Relaxed structures: ZrCo2

One point defect at a time was put into ZrCo2: Co vacancy; Zr vacancy; Co-on-Zr antisite. The perfect cell has 24 atoms. Its lattice was held, and the atoms relaxed.

A neutral Co vacancy in ZrCo2 (Fd-3m), 24-atom cell, relaxed in r2SCAN (VASP):
{"group": "R-3m", "cell": {"a": 9.671, "c": 11.845}, "sites": [["Co", "9d", 0, 0.5, 0.5], ["Co", "18f", 0, 0.2513, 0], ["Co", "18h", 0.082, 0.164, 0.6685], ["Zr", "6c", 0, 0, 0.1229], ["Zr", "18h", 0.0009, 0.5004, 0.1243]]}

A neutral Zr vacancy in ZrCo2 (Fd-3m), 24-atom cell, relaxed in r2SCAN (VASP):
{"group": "P-43m", "cell": {"a": 6.839}, "sites": [["Co", "4e", 0.378, 0.378, 0.622], ["Co", "12i", 0.1319, 0.1319, 0.6173], ["Zr", "3c", 0, 0.5, 0.5], ["Zr", "4e", 0.2106, 0.2106, 0.2106]]}
